Relaxed structures: WMoS3Se

In WMoS3Se, one W atom in 4 was replaced by V, Nb or Bi. All runs used one cell of 24 atoms, in which the atoms and the lattice relaxed.

V substituting for W in WMoS3Se (P3m1), 1 in 4, relaxed in r2SCAN+D3(BJ):
{"group": "P3m1", "cell": {"a": 6.412, "c": 12.351}, "sites": [["Mo", "1b", "1/3", "2/3", 0.2422], ["Mo", "3d", "1/3", "1/6", 0.2422], ["S", "1a", 0, 0, 0.1189], ["S", "1b", "1/3", "2/3", 0.6289], ["S", "1b", "1/3", "2/3", 0.8772], ["S", "3d", 0.3275, 0.1638, 0.8749], ["S", "3d", 0.3277, 0.1638, 0.631], ["S", "3d", 0.5001, 0.0002, 0.1188], ["Se", "1a", 0, 0, 0.3798], ["Se", "3d", 0.5001, 0.0001, 0.3799], ["V", "1a", 0, 0, 0.7532], ["W", "3d", 0.5004, 0.0007, 0.7532]]}

V substituting for W in WMoS3Se (P3m1), 1 in 4, relaxed in PBE+D3(BJ):
{"group": "P3m1", "cell": {"a": 6.374, "c": 12.095}, "sites": [["Mo", "1b", "1/3", "2/3", 0.2421], ["Mo", "3d", 0.3333, 0.1667, 0.2421], ["S", "1a", 0, 0, 0.1155], ["S", "1b", "1/3", "2/3", 0.6247], ["S", "1b", "1/3", "2/3", 0.8808], ["S", "3d", 0.3268, 0.1634, 0.8783], ["S", "3d", 0.327, 0.1635, 0.627], ["S", "3d", 0.5001, 0.0002, 0.1153], ["Se", "1a", 0, 0, 0.3843], ["Se", "3d", 0.5001, 0.0002, 0.3844], ["V", "1a", 0, 0, 0.7529], ["W", "3d", 0.5003, 0.0006, 0.7529]]}

Nb substituting for W in WMoS3Se (P3m1), 1 in 4, relaxed in r2SCAN+D3(BJ):
{"group": "P3m1", "cell": {"a": 6.454, "c": 12.372}, "sites": [["Mo", "1b", "1/3", "2/3", 0.2422], ["Mo", "3d", 0.3334, 0.1667, 0.2423], ["Nb", "1a", 0, 0, 0.7531], ["S", "1a", 0, 0, 0.1198], ["S", "1b", "1/3", "2/3", 0.6299], ["S", "1b", "1/3", "2/3", 0.8759], ["S", "3d", 0.3388, 0.1694, 0.878], ["S", "3d", 0.3389, 0.1694, 0.6278], ["S", "3d", 0.5001, 0.0001, 0.1197], ["Se", "1a", 0, 0, 0.3792], ["Se", "3d", 0.0001, 0.5, 0.3792], ["W", "3d", 0.5009, 0.0017, 0.7531]]}

Nb substituting for W in WMoS3Se (P3m1), 1 in 4, relaxed in PBE+D3(BJ):
{"group": "P3m1", "cell": {"a": 6.415, "c": 12.122}, "sites": [["Mo", "1b", "1/3", "2/3", 0.2421], ["Mo", "3d", 0.3334, 0.1667, 0.2423], ["Nb", "1a", 0, 0, 0.7528], ["S", "1a", 0, 0, 0.1164], ["S", "1b", "1/3", "2/3", 0.6258], ["S", "1b", "1/3", "2/3", 0.8794], ["S", "3d", 0.3383, 0.1692, 0.8814], ["S", "3d", 0.3384, 0.1692, 0.6237], ["S", "3d", 0.5001, 0.0002, 0.1163], ["Se", "1a", 0, 0, 0.3835], ["Se", "3d", 0.0001, 0.5, 0.3835], ["W", "3d", 0.5009, 0.0017, 0.7528]]}

Bi substituting for W in WMoS3Se (P3m1), 1 in 4, relaxed in r2SCAN+D3(BJ):
{"group": "P3m1", "cell": {"a": 6.621, "c": 12.353}, "sites": [["Bi", "1a", 0, 0, 0.7539], ["Mo", "1b", "1/3", "2/3", 0.2425], ["Mo", "3d", 0.3334, 0.1667, 0.2426], ["S", "1a", 0, 0, 0.1214], ["S", "1b", "1/3", "2/3", 0.6322], ["S", "1b", "1/3", "2/3", 0.8731], ["S", "3d", 0, 0.5, 0.1216], ["S", "3d", 0.3637, 0.1819, 0.6243], ["S", "3d", 0.3651, 0.1825, 0.8813], ["Se", "1a", 0, 0, 0.3775], ["Se", "3d", 0.0002, 0.5001, 0.3773], ["W", "3d", 0.5043, 0.0085, 0.7527]]}

Bi substituting for W in WMoS3Se (P3m1), 1 in 4, relaxed in PBE+D3(BJ):
{"group": "P3m1", "cell": {"a": 6.587, "c": 12.065}, "sites": [["Bi", "1a", 0, 0, 0.7539], ["Mo", "1b", "1/3", "2/3", 0.2423], ["Mo", "3d", 0.3334, 0.1667, 0.2425], ["S", "1a", 0, 0, 0.1179], ["S", "1b", "1/3", "2/3", 0.628], ["S", "1b", "1/3", "2/3", 0.8765], ["S", "3d", 0.3648, 0.1824, 0.6194], ["S", "3d", 0.3669, 0.1834, 0.8857], ["S", "3d", 0.5, 0, 0.1182], ["Se", "1a", 0, 0, 0.3821], ["Se", "3d", 0.0002, 0.5001, 0.3818], ["W", "3d", 0.5038, 0.0077, 0.7523]]}
